Relaxed structures: MgAg2ZrSe4

Biaxial strain was applied to MgAg2ZrSe4 in the (001) plane. Positive strain is tensile. The atoms and the rest of the lattice relaxed, so that the only stress is the imposed one.

MgAg2ZrSe4 (I-4), +1.2% biaxial strain in the (001) plane, relaxed in HSE06:
{"group": "I-4", "cell": {"a": 6.169, "c": 11.719}, "sites": [["Ag", "2a", 0, 0, 0], ["Ag", "2d", 0, 0.5, 0.75], ["Mg", "2b", 0, 0, 0.5], ["Se", "8g", 0.2312, 0.2533, 0.3739], ["Zr", "2c", 0, 0.5, 0.25]]}

MgAg2ZrSe4 (I-4), +1.2% biaxial strain in the (001) plane, relaxed in PBEsol:
{"group": "I-4", "cell": {"a": 6.043, "c": 11.679}, "sites": [["Ag", "2a", 0, 0, 0], ["Ag", "2d", 0, 0.5, 0.75], ["Mg", "2b", 0, 0, 0.5], ["Se", "8g", 0.2404, 0.2529, 0.374], ["Zr", "2c", 0, 0.5, 0.25]]}

MgAg2ZrSe4 (I-4), +1.2% biaxial strain in the (001) plane, relaxed in r2SCAN:
{"group": "I-4", "cell": {"a": 6.144, "c": 11.691}, "sites": [["Ag", "2a", 0, 0, 0], ["Ag", "2d", 0, 0.5, 0.75], ["Mg", "2b", 0, 0, 0.5], ["Se", "8g", 0.2338, 0.2524, 0.3743], ["Zr", "2c", 0, 0.5, 0.25]]}

MgAg2ZrSe4 (I-4), +2.4% biaxial strain in the (001) plane, relaxed in HSE06:
{"group": "I-4", "cell": {"a": 6.243, "c": 11.5}, "sites": [["Ag", "2a", 0, 0, 0], ["Ag", "2d", 0, 0.5, 0.75], ["Mg", "2b", 0, 0, 0.5], ["Se", "8g", 0.2306, 0.2536, 0.3739], ["Zr", "2c", 0, 0.5, 0.25]]}

MgAg2ZrSe4 (I-4), +2.4% biaxial strain in the (001) plane, relaxed in PBEsol:
{"group": "I-4", "cell": {"a": 6.115, "c": 11.447}, "sites": [["Ag", "2a", 0, 0, 0], ["Ag", "2d", 0, 0.5, 0.75], ["Mg", "2b", 0, 0, 0.5], ["Se", "8g", 0.2401, 0.2532, 0.3739], ["Zr", "2c", 0, 0.5, 0.25]]}

MgAg2ZrSe4 (I-4), +2.4% biaxial strain in the (001) plane, relaxed in r2SCAN:
{"group": "I-4", "cell": {"a": 6.216, "c": 11.464}, "sites": [["Ag", "2a", 0, 0, 0], ["Ag", "2d", 0, 0.5, 0.75], ["Mg", "2b", 0, 0, 0.5], ["Se", "8g", 0.2333, 0.2527, 0.3743], ["Zr", "2c", 0, 0.5, 0.25]]}

MgAg2ZrSe4 (I-4), +3.6% biaxial strain in the (001) plane, relaxed in HSE06:
{"group": "I-4", "cell": {"a": 6.316, "c": 11.278}, "sites": [["Ag", "2a", 0, 0, 0], ["Ag", "2d", 0, 0.5, 0.75], ["Mg", "2b", 0, 0, 0.5], ["Se", "8g", 0.2301, 0.254, 0.374], ["Zr", "2c", 0, 0.5, 0.25]]}

MgAg2ZrSe4 (I-4), +3.6% biaxial strain in the (001) plane, relaxed in PBEsol:
{"group": "I-4", "cell": {"a": 6.186, "c": 11.211}, "sites": [["Ag", "2a", 0, 0, 0], ["Ag", "2d", 0, 0.5, 0.75], ["Mg", "2b", 0, 0, 0.5], ["Se", "8g", 0.2398, 0.2535, 0.3739], ["Zr", "2c", 0, 0.5, 0.25]]}

MgAg2ZrSe4 (I-4), +3.6% biaxial strain in the (001) plane, relaxed in r2SCAN:
{"group": "I-4", "cell": {"a": 6.289, "c": 11.232}, "sites": [["Ag", "2a", 0, 0, 0], ["Ag", "2d", 0, 0.5, 0.75], ["Mg", "2b", 0, 0, 0.5], ["Se", "8g", 0.2328, 0.253, 0.3743], ["Zr", "2c", 0, 0.5, 0.25]]}

MgAg2ZrSe4 (I-4), +3.6% biaxial strain in the (001) plane, other dimensions held, relaxed in HSE06:
{"group": "I-4", "cell": {"a": 6.316, "c": 11.934}, "sites": [["Ag", "2a", 0, 0, 0], ["Ag", "2d", 0, 0.5, 0.75], ["Mg", "2b", 0, 0, 0.5], ["Se", "8g", 0.2263, 0.2556, 0.3729], ["Zr", "2c", 0, 0.5, 0.25]]}

MgAg2ZrSe4 (I-4), +3.6% biaxial strain in the (001) plane, other dimensions held, relaxed in PBEsol:
{"group": "I-4", "cell": {"a": 6.186, "c": 11.906}, "sites": [["Ag", "2a", 0, 0, 0], ["Ag", "2d", 0, 0.5, 0.75], ["Mg", "2b", 0, 0, 0.5], ["Se", "8g", 0.2372, 0.2557, 0.3728], ["Zr", "2c", 0, 0.5, 0.25]]}

MgAg2ZrSe4 (I-4), +3.6% biaxial strain in the (001) plane, other dimensions held, relaxed in r2SCAN:
{"group": "I-4", "cell": {"a": 6.289, "c": 11.915}, "sites": [["Ag", "2a", 0, 0, 0], ["Ag", "2d", 0, 0.5, 0.75], ["Mg", "2b", 0, 0, 0.5], ["Se", "8g", 0.2294, 0.2548, 0.3733], ["Zr", "2c", 0, 0.5, 0.25]]}
